Relaxed structures: GaBNP

In GaBNP, every Ga atom was replaced by Al or In. Each began in the structure of GaBNP, and the atoms and the lattice relaxed within its symmetry.

AlBNP (P3m1), held on the lattice of GaBNP, relaxed in PBE:
{"group": "P3m1", "cell": {"a": 3.209, "c": 5.394}, "sites": [["Al", "1b", "1/3", "2/3", 0.0487], ["B", "1a", 0, 0, 0.4532], ["N", "1a", 0, 0, 0.1537], ["P", "1b", "1/3", "2/3", 0.5945]]}
